Relaxed structures: W2MoVSe8

In W2MoVSe8, one W atom in 4 (site 2 of 2) was replaced by Nb or Sb. All runs used one cell of 24 atoms, in which the atoms and the lattice relaxed.

W2MoVSe8 (Pmm2), relaxed in vdW-DF2 (VASP):
{"group": "Pmm2", "cell": {"a": 3.449, "b": 13.53, "c": 5.987}, "sites": [["Mo", "1c", 0.5, 0, 0.6652], ["Se", "2g", 0, 0.1226, 0.838], ["Se", "2g", 0, 0.3746, 0.1673], ["Se", "2h", 0.5, 0.1208, 0.3268], ["Se", "2h", 0.5, 0.3745, 0.6671], ["V", "1a", 0, 0, 0.1683], ["W", "1b", 0, 0.5, 0.834], ["W", "1d", 0.5, 0.5, 0.334]]}

Nb substituting for W (site 2 of 2) in W2MoVSe8 (Pmm2), 1 in 4, relaxed in r2SCAN+rVV10 (our DFT code):
{"group": "Amm2", "cell": {"a": 12.841, "b": 6.655, "c": 11.555}, "sites": [["Mo", "2a", 0, 0, 0.4201], ["Mo", "2a", 0, 0, 0.9155], ["Nb", "2b", 0.5, 0, 0.583], ["Se", "4c", 0.1222, 0, 0.0866], ["Se", "4c", 0.1261, 0, 0.5871], ["Se", "4c", 0.3699, 0, 0.4142], ["Se", "4c", 0.3725, 0, 0.9164], ["Se", "8f", 0.1254, 0.2486, 0.3309], ["Se", "8f", 0.3699, 0.2467, 0.1674], ["V", "4d", 0, 0.2435, 0.6656], ["W", "2b", 0.5, 0, 0.0843], ["W", "4e", 0.5, 0.2482, 0.3322]]}

Nb substituting for W (site 2 of 2) in W2MoVSe8 (Pmm2), 1 in 4, relaxed in rVV10 (our DFT code):
{"group": "Amm2", "cell": {"a": 12.935, "b": 6.755, "c": 11.722}, "sites": [["Mo", "2a", 0, 0, 0.4172], ["Mo", "2a", 0, 0, 0.9168], ["Nb", "2b", 0.5, 0, 0.5829], ["Se", "4c", 0.1248, 0, 0.0868], ["Se", "4c", 0.1251, 0, 0.5869], ["Se", "4c", 0.3683, 0, 0.4143], ["Se", "4c", 0.371, 0, 0.9163], ["Se", "8f", 0.1273, 0.2499, 0.331], ["Se", "8f", 0.3682, 0.2471, 0.1671], ["V", "4d", 0, 0.2495, 0.6669], ["W", "2b", 0.5, 0, 0.0845], ["W", "4e", 0.5, 0.2479, 0.3319]]}

Nb substituting for W (site 2 of 2) in W2MoVSe8 (Pmm2), 1 in 4, relaxed in vdW-DF2 (VASP):
{"group": "Amm2", "cell": {"a": 13.477, "b": 6.943, "c": 12.052}, "sites": [["Mo", "2a", 0, 0, 0.4175], ["Mo", "2a", 0, 0, 0.9176], ["Nb", "2b", 0.5, 0, 0.5828], ["Se", "4c", 0.1207, 0, 0.5867], ["Se", "4c", 0.1208, 0, 0.0867], ["Se", "4c", 0.3734, 0, 0.4142], ["Se", "4c", 0.3756, 0, 0.9163], ["Se", "8f", 0.1226, 0.25, 0.8312], ["Se", "8f", 0.3735, 0.247, 0.1672], ["V", "4d", 0, 0.2499, 0.1659], ["W", "2b", 0.5, 0, 0.0842], ["W", "4e", 0.5, 0.2482, 0.3322]]}

Sb substituting for W (site 2 of 2) in W2MoVSe8 (Pmm2), 1 in 4, relaxed in r2SCAN+rVV10 (our DFT code):
{"group": "Amm2", "cell": {"a": 12.728, "b": 6.8, "c": 11.809}, "sites": [["Mo", "2a", 0, 0, 0.4177], ["Mo", "2a", 0, 0, 0.9176], ["Sb", "2b", 0.5, 0, 0.5826], ["Se", "4c", 0.1231, 0, 0.0863], ["Se", "4c", 0.1231, 0, 0.5865], ["Se", "4c", 0.3679, 0, 0.4063], ["Se", "4c", 0.3741, 0, 0.9169], ["Se", "8f", 0.1245, 0.2498, 0.831], ["Se", "8f", 0.3679, 0.2356, 0.1714], ["V", "4d", 0, 0.2499, 0.6656], ["W", "2b", 0.5, 0, 0.0867], ["W", "4e", 0.5, 0.2456, 0.3313]]}

Sb substituting for W (site 2 of 2) in W2MoVSe8 (Pmm2), 1 in 4, relaxed in rVV10 (our DFT code):
{"group": "Amm2", "cell": {"a": 12.771, "b": 6.915, "c": 12.008}, "sites": [["Mo", "2a", 0, 0, 0.4176], ["Mo", "2a", 0, 0, 0.9175], ["Sb", "2b", 0.5, 0, 0.5825], ["Se", "4c", 0.1245, 0, 0.0864], ["Se", "4c", 0.1248, 0, 0.5866], ["Se", "4c", 0.3648, 0, 0.4051], ["Se", "4c", 0.373, 0, 0.9167], ["Se", "8f", 0.1262, 0.2497, 0.8311], ["Se", "8f", 0.3649, 0.2338, 0.1718], ["V", "4d", 0, 0.2499, 0.6661], ["W", "2b", 0.5, 0, 0.0879], ["W", "4e", 0.5, 0.2436, 0.3306]]}

Sb substituting for W (site 2 of 2) in W2MoVSe8 (Pmm2), 1 in 4, relaxed in vdW-DF2 (VASP):
{"group": "Amm2", "cell": {"a": 13.327, "b": 7.114, "c": 12.359}, "sites": [["Mo", "2a", 0, 0, 0.4176], ["Mo", "2a", 0, 0, 0.9176], ["Sb", "2b", 0.5, 0, 0.5824], ["Se", "4c", 0.1202, 0, 0.0862], ["Se", "4c", 0.1204, 0, 0.5864], ["Se", "4c", 0.3701, 0, 0.4046], ["Se", "4c", 0.3778, 0, 0.9168], ["Se", "8f", 0.1217, 0.2498, 0.8314], ["Se", "8f", 0.3702, 0.2332, 0.1721], ["V", "4d", 0, 0.25, 0.1658], ["W", "2b", 0.5, 0, 0.0884], ["W", "4e", 0.5, 0.243, 0.3303]]}
